Relaxed structures: Na5Cl4Br

In Na5Cl4Br, every Na atom was replaced by Li or K. Each began in the structure of Na5Cl4Br, and the atoms and the lattice relaxed within its symmetry.

K5Cl4Br (R-3m), relaxed in PBEsol (Quantum ESPRESSO):
{"group": "R-3m", "cell": {"a": 4.455, "c": 54.626}, "sites": [["Br", "3b", 0, 0, 0.5], ["Cl", "6c", 0, 0, 0.098], ["Cl", "6c", 0, 0, 0.3007], ["K", "3a", 0, 0, 0], ["K", "6c", 0, 0, 0.2026], ["K", "6c", 0, 0, 0.3986]]}
